Relaxed structures: SnC

Biaxial strain was applied to SnC in the (0001) plane. Positive strain is tensile. The atoms and the rest of the lattice relaxed, so that the only stress is the imposed one.

SnC (P63mc), -0.75% biaxial strain in the (0001) plane, relaxed in PBE (VASP):
{"group": "P6_3mc", "cell": {"a": 3.564, "c": 5.894}, "sites": [["C", "2b", "1/3", "2/3", 0.8746], ["Sn", "2b", "1/3", "2/3", 0.5004]]}

SnC (P63mc), +0.75% biaxial strain in the (0001) plane, relaxed in PBE (VASP):
{"group": "P6_3mc", "cell": {"a": 3.617, "c": 5.866}, "sites": [["C", "2b", "1/3", "2/3", 0.876], ["Sn", "2b", "1/3", "2/3", 0.499]]}

SnC (P63mc), +1.5% biaxial strain in the (0001) plane, relaxed in PBE (VASP):
{"group": "P6_3mc", "cell": {"a": 3.644, "c": 5.852}, "sites": [["C", "2b", "1/3", "2/3", 0.8766], ["Sn", "2b", "1/3", "2/3", 0.4984]]}

SnC (P63mc), +1.5% biaxial strain in the (0001) plane, other dimensions held, relaxed in PBE (VASP):
{"group": "P6_3mc", "cell": {"a": 3.644, "c": 5.882}, "sites": [["C", "2b", "1/3", "2/3", 0.8763], ["Sn", "2b", "1/3", "2/3", 0.4987]]}
